Relaxed structures: Hg2Zn3S3Se2

In Hg2Zn3S3Se2, one Se atom in 8 (site 1 of 2) was replaced by Br or I. All runs used one cell of 40 atoms, in which the atoms and the lattice relaxed.

Hg2Zn3S3Se2 (R3m), relaxed in r2SCAN:
{"group": "R3m", "cell": {"a": 3.992, "c": 50.393}, "sites": [["Hg", "3a", 0, 0, 0.5313], ["Hg", "3a", 0, 0, 0.7281], ["S", "3a", 0, 0, 0.4814], ["S", "3a", 0, 0, 0.6782], ["S", "3a", 0, 0, 0.9516], ["Se", "3a", 0, 0, 0.0863], ["Se", "3a", 0, 0, 0.2228], ["Zn", "3a", 0, 0, 0.1346], ["Zn", "3a", 0, 0, 0.2711], ["Zn", "3a", 0, 0, 0.9978]]}

Hg2Zn3S3Se2 (R3m), relaxed in PBEsol:
{"group": "R3m", "cell": {"a": 3.967, "c": 50.003}, "sites": [["Hg", "3a", 0, 0, 0.5313], ["Hg", "3a", 0, 0, 0.7281], ["S", "3a", 0, 0, 0.4814], ["S", "3a", 0, 0, 0.6783], ["S", "3a", 0, 0, 0.9515], ["Se", "3a", 0, 0, 0.0862], ["Se", "3a", 0, 0, 0.2227], ["Zn", "3a", 0, 0, 0.1347], ["Zn", "3a", 0, 0, 0.2713], ["Zn", "3a", 0, 0, 0.9979]]}

Br substituting for Se (site 1 of 2) in Hg2Zn3S3Se2 (R3m), 1 in 8, relaxed in r2SCAN:
{"group": "R3m", "cell": {"a": 7.974, "c": 51.114}, "sites": [["Br", "3a", 0, 0, 0.0892], ["Hg", "3a", 0, 0, 0.5314], ["Hg", "3a", 0, 0, 0.7252], ["Hg", "9b", 0.0016, 0.5008, 0.5319], ["Hg", "9b", 0.1838, 0.3676, 0.0601], ["S", "3a", 0, 0, 0.4819], ["S", "3a", 0, 0, 0.6766], ["S", "3a", 0, 0, 0.9515], ["S", "9b", 0.0003, 0.5001, 0.6776], ["S", "9b", 0.0006, 0.5003, 0.9511], ["S", "9b", 0.0014, 0.5007, 0.4823], ["Se", "3a", 0, 0, 0.2229], ["Se", "9b", 0.0011, 0.5006, 0.2232], ["Se", "9b", 0.1718, 0.3435, 0.4204], ["Zn", "3a", 0, 0, 0.1385], ["Zn", "3a", 0, 0, 0.2705], ["Zn", "3a", 0, 0, 0.9971], ["Zn", "9b", 0.0012, 0.5006, 0.1355], ["Zn", "9b", 0.0014, 0.5007, 0.9966], ["Zn", "9b", 0.1668, 0.3336, 0.6042]]}

Br substituting for Se (site 1 of 2) in Hg2Zn3S3Se2 (R3m), 1 in 8, relaxed in PBEsol:
{"group": "R3m", "cell": {"a": 7.934, "c": 50.556}, "sites": [["Br", "3a", 0, 0, 0.0882], ["Hg", "3a", 0, 0, 0.5317], ["Hg", "3a", 0, 0, 0.7248], ["Hg", "9b", 0.0011, 0.5005, 0.5318], ["Hg", "9b", 0.1842, 0.3683, 0.0604], ["S", "3a", 0, 0, 0.4819], ["S", "3a", 0, 0, 0.6763], ["S", "3a", 0, 0, 0.9516], ["S", "9b", 0.0001, 0.5, 0.6779], ["S", "9b", 0.0008, 0.5004, 0.951], ["S", "9b", 0.0011, 0.5005, 0.482], ["Se", "3a", 0, 0, 0.2226], ["Se", "9b", 0.0002, 0.5001, 0.223], ["Se", "9b", 0.1728, 0.3455, 0.4202], ["Zn", "3a", 0, 0, 0.1382], ["Zn", "3a", 0, 0, 0.2706], ["Zn", "3a", 0, 0, 0.9976], ["Zn", "9b", 0.0017, 0.5009, 0.1357], ["Zn", "9b", 0.0022, 0.5011, 0.9968], ["Zn", "9b", 0.1669, 0.3339, 0.6044]]}

I substituting for Se (site 1 of 2) in Hg2Zn3S3Se2 (R3m), 1 in 8, relaxed in r2SCAN:
{"group": "R3m", "cell": {"a": 8.004, "c": 51.174}, "sites": [["Hg", "3a", 0, 0, 0.2748], ["Hg", "3a", 0, 0, 0.4689], ["Hg", "9b", 0.047, 0.5235, 0.274], ["Hg", "9b", 0.1684, 0.3369, 0.8007], ["I", "3a", 0, 0, 0.9124], ["S", "3a", 0, 0, 0.0485], ["S", "3a", 0, 0, 0.3235], ["S", "3a", 0, 0, 0.5183], ["S", "9b", 0.0008, 0.5004, 0.3228], ["S", "9b", 0.167, 0.3339, 0.3824], ["S", "9b", 0.168, 0.3359, 0.8505], ["Se", "3a", 0, 0, 0.7772], ["Se", "9b", 0.0111, 0.5056, 0.913], ["Se", "9b", 0.1683, 0.3366, 0.11], ["Zn", "3a", 0, 0, 0.0028], ["Zn", "3a", 0, 0, 0.7296], ["Zn", "3a", 0, 0, 0.8593], ["Zn", "9b", 0.0003, 0.5002, 0.729], ["Zn", "9b", 0.1671, 0.3342, 0.337], ["Zn", "9b", 0.1672, 0.3345, 0.1978]]}

I substituting for Se (site 1 of 2) in Hg2Zn3S3Se2 (R3m), 1 in 8, relaxed in PBEsol:
{"group": "R3m", "cell": {"a": 7.957, "c": 50.665}, "sites": [["Hg", "3a", 0, 0, 0.2751], ["Hg", "3a", 0, 0, 0.4687], ["Hg", "9b", 0.0455, 0.5227, 0.2737], ["Hg", "9b", 0.1683, 0.3367, 0.8008], ["I", "3a", 0, 0, 0.9127], ["S", "3a", 0, 0, 0.0484], ["S", "3a", 0, 0, 0.3237], ["S", "3a", 0, 0, 0.5183], ["S", "9b", 0.0011, 0.5005, 0.3226], ["S", "9b", 0.1671, 0.3341, 0.3825], ["S", "9b", 0.168, 0.3361, 0.8506], ["Se", "3a", 0, 0, 0.7774], ["Se", "9b", 0.0126, 0.5063, 0.9131], ["Se", "9b", 0.1681, 0.3361, 0.1102], ["Zn", "3a", 0, 0, 0.0025], ["Zn", "3a", 0, 0, 0.7295], ["Zn", "3a", 0, 0, 0.8594], ["Zn", "9b", 0.0005, 0.5002, 0.7289], ["Zn", "9b", 0.1674, 0.3349, 0.1976], ["Zn", "9b", 0.1674, 0.3349, 0.3369]]}
